Relaxed structures: LiYSSe

In LiYSSe, every S atom was replaced by O or Te. Each began in the structure of LiYSSe, and the atoms and the lattice relaxed within its symmetry.

LiYSSe (R3m), relaxed in r2SCAN (our DFT code):
{"group": "R3m", "cell": {"a": 3.986, "c": 18.999}, "sites": [["Li", "3a", 0, 0, 0.0008], ["S", "3a", 0, 0, 0.25], ["Se", "3a", 0, 0, 0.7497], ["Y", "3a", 0, 0, 0.5051]]}

LiYSSe (R3m), relaxed in r2SCAN+D3(BJ) (our DFT code):
{"group": "R3m", "cell": {"a": 3.96, "c": 18.777}, "sites": [["Li", "3a", 0, 0, 0.0004], ["S", "3a", 0, 0, 0.2511], ["Se", "3a", 0, 0, 0.7488], ["Y", "3a", 0, 0, 0.5052]]}

LiYOSe (R3m), unstable to distortion according to a learned potential, relaxed in PBEsol (VASP):
{"group": "R3m", "cell": {"a": 3.706, "c": 17.011}, "sites": [["Li", "3a", 0, 0, 0.0092], ["O", "3a", 0, 0, 0.2318], ["Se", "3a", 0, 0, 0.7428], ["Y", "3a", 0, 0, 0.5217]]}

LiYOSe (R3m), unstable to distortion according to a learned potential, relaxed in LDA (our DFT code):
{"group": "R3m", "cell": {"a": 3.682, "c": 16.481}, "sites": [["Li", "3a", 0, 0, 0.009], ["O", "3a", 0, 0, 0.2326], ["Se", "3a", 0, 0, 0.741], ["Y", "3a", 0, 0, 0.5231]]}

LiYOSe (R3m), unstable to distortion according to a learned potential, relaxed in r2SCAN+D3(BJ) (our DFT code):
{"group": "R3m", "cell": {"a": 3.731, "c": 16.857}, "sites": [["Li", "3a", 0, 0, 0.9893], ["O", "3a", 0, 0, 0.7685], ["Se", "3a", 0, 0, 0.2589], ["Y", "3a", 0, 0, 0.4777]]}

LiYTeSe (R3m), relaxed in LDA (our DFT code):
{"group": "R3m", "cell": {"a": 4.1, "c": 19.72}, "sites": [["Li", "3a", 0, 0, 0.9936], ["Se", "3a", 0, 0, 0.2501], ["Te", "3a", 0, 0, 0.7449], ["Y", "3a", 0, 0, 0.5058]]}

LiYTeSe (R3m), relaxed in r2SCAN+D3(BJ) (our DFT code):
{"group": "R3m", "cell": {"a": 4.174, "c": 20.142}, "sites": [["Li", "3a", 0, 0, 0.0054], ["Se", "3a", 0, 0, 0.7512], ["Te", "3a", 0, 0, 0.2543], ["Y", "3a", 0, 0, 0.4947]]}
